Relaxed structures: LiCrO2

One point defect at a time was put into LiCrO2: Li vacancy; Cr-on-Li antisite; O vacancy. The perfect cell has 32 atoms. Its lattice was held, and the atoms relaxed.

LiCrO2 (C2/m), spin-polarized, relaxed in PBE (VASP):
{"group": "C2/m", "cell": {"a": 4.947, "b": 2.942, "c": 5.127, "beta": 108.69}, "sites": [["Cr", "2d", 0, 0.5, 0.5], ["Li", "2a", 0, 0, 0], ["O", "4i", 0.2376, 0, 0.7282]]}

A neutral Li vacancy in LiCrO2 (C2/m), 32-atom cell, spin-polarized, relaxed in PBE (VASP):
{"group": "C2/m", "cell": {"a": 10.255, "b": 5.883, "c": 9.575, "beta": 101.79}, "sites": [["Cr", "4e", 0.25, 0.25, 0], ["Cr", "4h", 0, 0.2502, 0.5], ["Cr", "4i", 0.1252, 0.5, 0.7468], ["Cr", "4i", 0.126, 0, 0.7521], ["Li", "2b", 0, 0.5, 0], ["Li", "4i", 0.2498, 0.5, 0.4967], ["Li", "8j", 0.1198, 0.2397, 0.2393], ["O", "4i", 0.0525, 0, 0.3798], ["O", "4i", 0.0543, 0.5, 0.3829], ["O", "4i", 0.1946, 0.5, 0.1182], ["O", "4i", 0.2012, 0, 0.1203], ["O", "8j", 0.0746, 0.2561, 0.8645], ["O", "8j", 0.1796, 0.2473, 0.6295]]}

A neutral Cr-on-Li antisite in LiCrO2 (C2/m), 32-atom cell, spin-polarized, relaxed in PBE (VASP):
{"group": "C2/m", "cell": {"a": 10.255, "b": 5.883, "c": 9.575, "beta": 101.79}, "sites": [["Cr", "2a", 0, 0, 0], ["Cr", "4e", 0.25, 0.25, 0], ["Cr", "4h", 0, 0.2492, 0.5], ["Cr", "4i", 0.1243, 0, 0.7492], ["Cr", "4i", 0.1262, 0.5, 0.7468], ["Li", "2b", 0, 0.5, 0], ["Li", "4i", 0.2483, 0, 0.4987], ["Li", "8j", 0.1271, 0.2594, 0.258], ["O", "4i", 0.0542, 0.5, 0.3797], ["O", "4i", 0.0555, 0, 0.3799], ["O", "4i", 0.189, 0, 0.1178], ["O", "4i", 0.1955, 0.5, 0.1201], ["O", "8j", 0.0697, 0.2559, 0.8686], ["O", "8j", 0.1808, 0.2482, 0.63]]}

A neutral O vacancy in LiCrO2 (C2/m), 32-atom cell, spin-polarized, relaxed in PBE (VASP):
31
Lattice="5.8833 0 0 -2.9416 1.6464 -4.8558 0 8.2485 4.8618" pbc="T T T"
O -1.471 2.492 -3.54
O 1.471 2.504 -3.536
Cr 1.471 0.823 -2.417
Cr -1.471 0.857 -2.425
Cr 0.041 3.322 -2.443
Cr 2.901 3.322 -2.443
Cr 1.471 5.68 -2.427
O 0.021 1.656 -1.309
O 2.921 1.656 -1.309
O -1.471 4.109 -1.325
O 0.007 6.539 -1.317
O 2.934 6.539 -1.317
Li 1.471 2.354 0.047
Li 4.412 2.499 -0.03
Li -0.112 5.01 0.038
Li 3.054 5.01 0.038
Li -1.471 7.444 0.013
Li 1.471 7.391 -0.011
Li 0.008 9.88 0.002
Li 2.934 9.88 0.002
O 0.005 3.324 1.288
O 2.936 3.324 1.288
O 1.471 5.796 1.312
O 4.412 5.817 1.321
O -0.003 8.277 1.343
O 2.945 8.277 1.343
Cr 1.471 4.12 2.416
Cr -0.005 6.585 2.434
Cr 2.947 6.585 2.434
O 1.471 7.39 3.547
O 4.412 7.405 3.541
